Relaxed structures: LiAg

The outermost plane of Li on both faces of a (110) film of LiAg was replaced by Zn or Gd. The film has 10 atoms in its cell. They relaxed, at the in-plane lattice that an earlier step gave it.

A (110) film of LiAg, about 11 Å thick, relaxed in PBEsol:
10
Lattice="3.1409 0 0 0 4.442 0 0 0 21.8707" pbc="T T F"
Li 1.57 0 6.373
Ag 0 2.221 6.773
Ag 0 0 8.684
Li 1.57 2.221 8.813
Li 1.57 0 10.935
Ag 0 2.221 10.935
Li 1.57 2.221 13.058
Ag 0 0 13.186
Ag 0 2.221 15.098
Li 1.57 0 15.497

A (110) film of LiAg, about 11 Å thick, with Zn for the outermost Li, relaxed in PBEsol:
10
Lattice="3.1409 0 0 0 4.442 0 0 0 22.3191" pbc="T T F"
Ag 0 2.221 6.788
Zn 1.57 0 6.863
Ag 0 0 9.031
Li 1.57 2.221 8.95
Li 1.57 0 11.16
Ag 0 2.221 11.16
Ag 0 0 13.288
Li 1.57 2.221 13.369
Zn 1.57 0 15.456
Ag 0 2.221 15.531

A (110) film of LiAg, about 11 Å thick, with Gd for the outermost Li, spin-polarized, relaxed in PBEsol:
10
Lattice="3.1409 0 0 0 4.442 0 0 0 22.3191" pbc="T T F"
Ag 0 2.221 2.862
Gd 1.57 0 4.293
Gd 1.57 0 7.58
Ag 0 2.221 9.011
Li 1.57 2.221 14.735
Ag 0 0 15.082
Li 1.57 0 17.096
Ag 0 2.221 17.096
Ag 0 0 19.11
Li 1.57 2.221 19.457
